Monoclinic CoNiV4O12 from first principles

The starting structure is Materials Project mp-755989.

VASP relaxed the atoms and the lattice in PBE+U, with PBE PAW potentials (O, V_pv, Co, Ni_pv), a 520 eV cutoff, Gaussian smearing of 0.05 eV, U = 3.25 eV on V d, U = 3.32 eV on Co d, U = 6.2 eV on Ni d and 4×4×4 k-points along the computed cell's own vectors. r2SCAN was run once at that geometry, with no U, from the same starting spins. The spins are collinear and spin–orbit coupling is left out, so no moment has an orbital part. An atom's moment is the part within a sphere round it, so the atoms' moments needn't add up to the cell's. In a test, such moments on V to Ni lay typically 0.2 to 0.4 μB from measured ordered moments. In a test, a search of spin orders like the one below ended with antiparallel spins for three in four known antiferromagnets, and with parallel ones for seven in eight ferromagnets.

Computing times, on virtual CPUs of a shared server
Method | k-points | Work | Runs | Total CPU time
PBE+U (VASP) | 4×4×4 | 1 cell of 18 atoms, relaxed | 16 | 10 h
r2SCAN (VASP) | 4×4×4 | 1 cell of 18 atoms, fixed geometry | 1 | 3.8 h
A total includes any relaxation, mostly from another method's geometry, and further runs for band edges, spin states, other properties or references, whose cells and meshes can differ.

The PBE+U formation energy is against the pure elements, each relaxed by the same method but with no U on V, Co or Ni. It includes the fitted corrections of Wang et al. (2021) that the Materials Project uses: −0.687 eV for each O, −1.700 eV for each V, −1.638 eV for each Co and −2.541 eV for each Ni. In a test on known compounds, such values lay typically 0.05 eV per atom from measured enthalpies, and over 0.18 in one case of ten. It doesn't show whether the crystal is stable against other compounds.

The crystal is monoclinic (C2). Its 18-atom cell in POSCAR format:
CoNiV4O12
1.0
5.0658 -4.5333 -0.0076
5.0658 4.5333 -0.0076
-2.1072 0 5.4828
O V Co Ni
12 4 1 1
Direct
0.1913 0.0356 0.3838
0.9644 0.8087 0.6162
0.6177 0.0855 0.519
0.9145 0.3823 0.481
0.0346 0.1936 0.8881
0.8064 0.9654 0.1119
0.3495 0.3723 0.3048
0.6277 0.6505 0.6952
0.3723 0.3467 0.8045
0.6533 0.6277 0.1955
0.0889 0.6195 0.022
0.3805 0.9111 0.978
0.3862 0.2041 0.5036
0.7959 0.6138 0.4964
0.2052 0.3871 0.0051
0.6129 0.7948 0.9949
0.914 0.086 0.5
0.0842 0.9158 0

Spin moments in μB, in the same order of atoms:
PBE+U: 0.00 0.00 0.01 0.01 0.00 0.00 0.00 0.00 0.00 0.00 −0.01 −0.01 0.04 0.04 −0.02 −0.02 2.72 −1.80
r2SCAN: 0.03 0.03 0.00 0.00 0.02 0.02 0.00 0.00 0.00 0.00 0.03 0.03 0.00 0.00 0.00 0.00 −0.88 1.68

Property | Method and value
Net spin moment of the 18-atom cell | PBE+U gives 1.00 μB, r2SCAN gives 1.00 μB
Formation energy | PBE+U gives −2.119 eV/atom
Volume | PBE+U gives 13.98 Å³ per atom

In PBE+U the state given has antiparallel spins that don't cancel, and a gap at the computed k-points. Its spins started with sizes of 0.6 μB on Co and 1 μB on Ni. The crystal was first relaxed from a start with parallel spins, and one other pattern of signs was then tried at that geometry. That lay 386 meV per atom of Co or Ni below the first state, so it was relaxed in its turn and is the one given. The first had parallel spins, with a net moment of 3.00 μB for this cell. An order that wasn't tried may lie lower. The relaxation kept the symmetry of the atoms and their starting spins. Any distortions of under 0.02 Å were then averaged out. r2SCAN reached another spin state than PBE+U did.